Relaxed structures: In5As2Sb3

In In5As2Sb3, every As atom was replaced by N or P. Each began in the structure of In5As2Sb3, and the atoms and the lattice relaxed within its symmetry.

In5As2Sb3 (Imm2), relaxed in PBEsol (GPAW):
{"group": "Imm2", "cell": {"a": 4.482, "b": 22.389, "c": 6.328}, "sites": [["As", "4d", 0, 0.097, 0.2524], ["In", "2a", 0, 0, 0.0122], ["In", "4d", 0, 0.1929, 0.011], ["In", "4d", 0, 0.3995, 0.9825], ["Sb", "2b", 0, 0.5, 0.2482], ["Sb", "4d", 0, 0.2993, 0.2488]]}

In5As2Sb3 (Imm2), relaxed in rMS-RPBEl (VASP):
{"group": "Imm2", "cell": {"a": 4.538, "b": 22.679, "c": 6.414}, "sites": [["As", "4d", 0, 0.0968, 0.2526], ["In", "2a", 0, 0, 0.0108], ["In", "4d", 0, 0.1923, 0.0104], ["In", "4d", 0, 0.3989, 0.9839], ["Sb", "2b", 0, 0.5, 0.2473], ["Sb", "4d", 0, 0.2988, 0.2491]]}

In5As2Sb3 (Imm2), relaxed in LDA (SIESTA):
{"group": "Imm2", "cell": {"a": 4.466, "b": 22.302, "c": 6.304}, "sites": [["As", "4d", 0, 0.097, 0.2524], ["In", "2a", 0, 0, 0.0121], ["In", "4d", 0, 0.193, 0.0108], ["In", "4d", 0, 0.3995, 0.9828], ["Sb", "2b", 0, 0.5, 0.2483], ["Sb", "4d", 0, 0.2994, 0.2487]]}

In5N2Sb3 (Imm2), relaxed in PBEsol (GPAW):
{"group": "Imm2", "cell": {"a": 4.043, "b": 20.796, "c": 5.963}, "sites": [["In", "2a", 0, 0, 0.0719], ["In", "4d", 0, 0.1717, 0.0374], ["In", "4d", 0, 0.4003, 0.9334], ["N", "4d", 0, 0.0901, 0.2583], ["Sb", "2b", 0, 0.5, 0.25], ["Sb", "4d", 0, 0.2965, 0.2349]]}

In5N2Sb3 (Imm2), relaxed in LDA (SIESTA):
{"group": "Imm2", "cell": {"a": 4.05, "b": 20.742, "c": 5.943}, "sites": [["In", "2a", 0, 0, 0.0692], ["In", "4d", 0, 0.1722, 0.0374], ["In", "4d", 0, 0.4003, 0.9341], ["N", "4d", 0, 0.0901, 0.2584], ["Sb", "2b", 0, 0.5, 0.25], ["Sb", "4d", 0, 0.2966, 0.2357]]}

In5P2Sb3 (Imm2), relaxed in PBEsol (GPAW):
{"group": "Imm2", "cell": {"a": 4.415, "b": 22.074, "c": 6.245}, "sites": [["In", "2a", 0, 0, 0.98], ["In", "4d", 0, 0.1893, 0.9842], ["In", "4d", 0, 0.3994, 0.0259], ["P", "4d", 0, 0.0957, 0.7464], ["Sb", "2b", 0, 0.5, 0.7518], ["Sb", "4d", 0, 0.2989, 0.7526]]}

In5P2Sb3 (Imm2), relaxed in rMS-RPBEl (VASP):
{"group": "Imm2", "cell": {"a": 4.467, "b": 22.36, "c": 6.336}, "sites": [["In", "2a", 0, 0, 0.0205], ["In", "4d", 0, 0.1894, 0.0146], ["In", "4d", 0, 0.3992, 0.9755], ["P", "4d", 0, 0.0959, 0.2532], ["Sb", "2b", 0, 0.5, 0.2485], ["Sb", "4d", 0, 0.2988, 0.2473]]}

In5P2Sb3 (Imm2), relaxed in LDA (SIESTA):
{"group": "Imm2", "cell": {"a": 4.401, "b": 21.994, "c": 6.221}, "sites": [["In", "2b", 0, 0.5, 0.0195], ["In", "4d", 0, 0.1006, 0.9746], ["In", "4d", 0, 0.3105, 0.0154], ["P", "4d", 0, 0.4043, 0.2536], ["Sb", "2a", 0, 0, 0.2483], ["Sb", "4d", 0, 0.2011, 0.2474]]}

In5P2Sb3 (Imm2), held on the lattice of In5As2Sb3, relaxed in r2SCAN (VASP):
{"group": "Imm2", "cell": {"a": 4.519, "b": 22.546, "c": 6.364}, "sites": [["In", "2b", 0, 0.5, 0.0203], ["In", "4d", 0, 0.1003, 0.974], ["In", "4d", 0, 0.3103, 0.0158], ["P", "4d", 0, 0.404, 0.2523], ["Sb", "2a", 0, 0, 0.2489], ["Sb", "4d", 0, 0.2006, 0.2483]]}

In5P2Sb3 (Imm2), held on the lattice of In5As2Sb3, relaxed in PBEsol (GPAW):
{"group": "Imm2", "cell": {"a": 4.493, "b": 22.393, "c": 6.315}, "sites": [["In", "2b", 0, 0.5, 0.98], ["In", "4d", 0, 0.1004, 0.026], ["In", "4d", 0, 0.3103, 0.9844], ["P", "4d", 0, 0.4041, 0.7472], ["Sb", "2a", 0, 0, 0.751], ["Sb", "4d", 0, 0.2007, 0.7518]]}

In5P2Sb3 (Imm2), held on the lattice of In5As2Sb3, relaxed in LDA (SIESTA):
{"group": "Imm2", "cell": {"a": 4.477, "b": 22.307, "c": 6.292}, "sites": [["In", "2a", 0, 0, 0.0195], ["In", "4d", 0, 0.1899, 0.0152], ["In", "4d", 0, 0.3996, 0.9746], ["P", "4d", 0, 0.096, 0.2528], ["Sb", "2b", 0, 0.5, 0.249], ["Sb", "4d", 0, 0.2993, 0.2482]]}
